Hexagonal CaCdLi10 from first principles

CaCdLi10 was built from CaCdZn10 (P6/mmm; itself made from CaZn5 by substitution) by replacing Zn by Li.

Structure relaxed by PBE in the program VASP. Relaxed separately: the machine-learned potential PET-OMAD-S.

Computing times, on virtual CPUs of a shared server
Method | k-points | One run
PBE (VASP) | 7×7×4 | 2.6 min on 1 CPU
PET-OMAD-S | n/a | under 1 s on 1 CPU
One run is the wall time to compute the 12-atom cell from scratch, at fixed geometry with those k-points, plus any analysis of its bands, orbitals and charges, which differs between methods.

A machine-learned potential finds that this structure, once disturbed, distorts and gains at least 89 meV per atom. The density of states is a broadened average over interpolated bands, and can be 20% or more from the value at the Fermi level itself. In a related crystal, the density of states within 0.4 eV of E_F still moved on a denser k-mesh.

The crystal is hexagonal (P6/mmm). Its primitive cell in JSON:
{"lattice_angstrom": [[2.8236, 4.8906, 0.0], [2.8236, -4.8906, 0.0], [0.0, 0.0, -9.6383]], "species": ["Ca", "Li", "Li", "Li", "Li", "Li", "Li", "Li", "Li", "Li", "Li", "Cd"], "fractional": [[0.0, 0.0, 0.5], [0.5, 0.0, 0.2452], [0.5, 0.5, 0.2452], [0.0, 0.5, 0.2452], [0.3333, 0.6667, 0.0], [0.6667, 0.3333, 0.0], [0.5, 0.0, 0.7548], [0.5, 0.5, 0.7548], [0.0, 0.5, 0.7548], [0.3333, 0.6667, 0.5], [0.6667, 0.3333, 0.5], [0.0, 0.0, 0.0]]}

Method | Formation energy (eV/atom) | Volume per atom (Å³) | Density of states within 0.4 eV of E_F (states/eV per atom)
PBE | 0.043 | 22.18 | 0.54
PET-OMAD-S | 0.052 | 21.62 | n/a

It has no band gap in PBE. Local-orbital LDA in the program SIESTA disagrees on the volume per atom, giving 19.85 Å³.

At 0 K, PET-OMAD-S finds it unstable, with imaginary vibration at the zone centre (down to 251i cm⁻¹). In PBE it is unstable against its elements.